Relaxed structures: RbK2I3

In RbK2I3, every Rb atom was replaced by Na or Cs. Each began in the structure of RbK2I3, and the atoms and the lattice relaxed within its symmetry.

RbK2I3 (P-3m1), relaxed in optB88-vdW (VASP):
{"group": "P-3m1", "cell": {"a": 5.03, "c": 12.357}, "sites": [["I", "1b", 0, 0, 0.5], ["I", "2d", "1/3", "2/3", 0.8228], ["K", "2d", "1/3", "2/3", 0.3384], ["Rb", "1a", 0, 0, 0]]}

RbK2I3 (P-3m1), relaxed in vdW-DF2 (VASP):
{"group": "P-3m1", "cell": {"a": 5.138, "c": 12.617}, "sites": [["I", "1b", 0, 0, 0.5], ["I", "2d", "1/3", "2/3", 0.8227], ["K", "2d", "1/3", "2/3", 0.3385], ["Rb", "1a", 0, 0, 0]]}

RbK2I3 (P-3m1), relaxed in vdW-DF (SIESTA):
{"group": "P-3m1", "cell": {"a": 5.159, "c": 12.656}, "sites": [["I", "1b", 0, 0, 0.5], ["I", "2d", "1/3", "2/3", 0.8234], ["K", "2d", "1/3", "2/3", 0.3381], ["Rb", "1a", 0, 0, 0]]}

NaK2I3 (P-3m1), relaxed in PBEsol (our DFT code):
{"group": "P-3m1", "cell": {"a": 4.792, "c": 11.879}, "sites": [["I", "1b", 0, 0, 0.5], ["I", "2d", "1/3", "2/3", 0.854], ["K", "2d", "1/3", "2/3", 0.3234], ["Na", "1a", 0, 0, 0]]}

NaK2I3 (P-3m1), relaxed in optB88-vdW (VASP):
{"group": "P-3m1", "cell": {"a": 4.805, "c": 11.936}, "sites": [["I", "1b", 0, 0, 0.5], ["I", "2d", "1/3", "2/3", 0.8534], ["K", "2d", "1/3", "2/3", 0.3237], ["Na", "1a", 0, 0, 0]]}

NaK2I3 (P-3m1), relaxed in vdW-DF2 (VASP):
{"group": "P-3m1", "cell": {"a": 4.909, "c": 12.175}, "sites": [["I", "1b", 0, 0, 0.5], ["I", "2d", "1/3", "2/3", 0.8528], ["K", "2d", "1/3", "2/3", 0.3241], ["Na", "1a", 0, 0, 0]]}

NaK2I3 (P-3m1), relaxed in vdW-DF (SIESTA):
{"group": "P-3m1", "cell": {"a": 4.938, "c": 12.223}, "sites": [["I", "1b", 0, 0, 0.5], ["I", "2d", "1/3", "2/3", 0.8525], ["K", "2d", "1/3", "2/3", 0.3243], ["Na", "1a", 0, 0, 0]]}

CsK2I3 (P-3m1), relaxed in optB88-vdW (VASP):
{"group": "P-3m1", "cell": {"a": 5.092, "c": 12.658}, "sites": [["Cs", "1a", 0, 0, 0], ["I", "1b", 0, 0, 0.5], ["I", "2d", "1/3", "2/3", 0.8099], ["K", "2d", "1/3", "2/3", 0.3447]]}

CsK2I3 (P-3m1), relaxed in vdW-DF2 (VASP):
{"group": "P-3m1", "cell": {"a": 5.211, "c": 12.922}, "sites": [["Cs", "1a", 0, 0, 0], ["I", "1b", 0, 0, 0.5], ["I", "2d", "1/3", "2/3", 0.8092], ["K", "2d", "1/3", "2/3", 0.345]]}

CsK2I3 (P-3m1), relaxed in vdW-DF (SIESTA):
{"group": "P-3m1", "cell": {"a": 5.22, "c": 12.951}, "sites": [["Cs", "1a", 0, 0, 0], ["I", "1b", 0, 0, 0.5], ["I", "2d", "1/3", "2/3", 0.8112], ["K", "2d", "1/3", "2/3", 0.3441]]}

CsK2I3 (P-3m1), held on the lattice of RbK2I3, relaxed in r2SCAN (our DFT code):
{"group": "P-3m1", "cell": {"a": 5.084, "c": 12.481}, "sites": [["Cs", "1a", 0, 0, 0], ["I", "1b", 0, 0, 0.5], ["I", "2d", "1/3", "2/3", 0.8089], ["K", "2d", "1/3", "2/3", 0.3453]]}

CsK2I3 (P-3m1), held on the lattice of RbK2I3, relaxed in PBEsol (our DFT code):
{"group": "P-3m1", "cell": {"a": 5.02, "c": 12.314}, "sites": [["Cs", "1a", 0, 0, 0], ["I", "1b", 0, 0, 0.5], ["I", "2d", "1/3", "2/3", 0.8104], ["K", "2d", "1/3", "2/3", 0.3446]]}

CsK2I3 (P-3m1), held on the lattice of RbK2I3, relaxed in optB88-vdW (VASP):
{"group": "P-3m1", "cell": {"a": 5.03, "c": 12.358}, "sites": [["Cs", "1a", 0, 0, 0], ["I", "1b", 0, 0, 0.5], ["I", "2d", "1/3", "2/3", 0.8087], ["K", "2d", "1/3", "2/3", 0.3454]]}

CsK2I3 (P-3m1), held on the lattice of RbK2I3, relaxed in vdW-DF2 (VASP):
{"group": "P-3m1", "cell": {"a": 5.137, "c": 12.618}, "sites": [["Cs", "1a", 0, 0, 0], ["I", "1b", 0, 0, 0.5], ["I", "2d", "1/3", "2/3", 0.8082], ["K", "2d", "1/3", "2/3", 0.3455]]}

CsK2I3 (P-3m1), held on the lattice of RbK2I3, relaxed in vdW-DF (SIESTA):
{"group": "P-3m1", "cell": {"a": 5.159, "c": 12.655}, "sites": [["Cs", "1a", 0, 0, 0], ["I", "1b", 0, 0, 0.5], ["I", "2d", "1/3", "2/3", 0.8103], ["K", "2d", "1/3", "2/3", 0.3445]]}
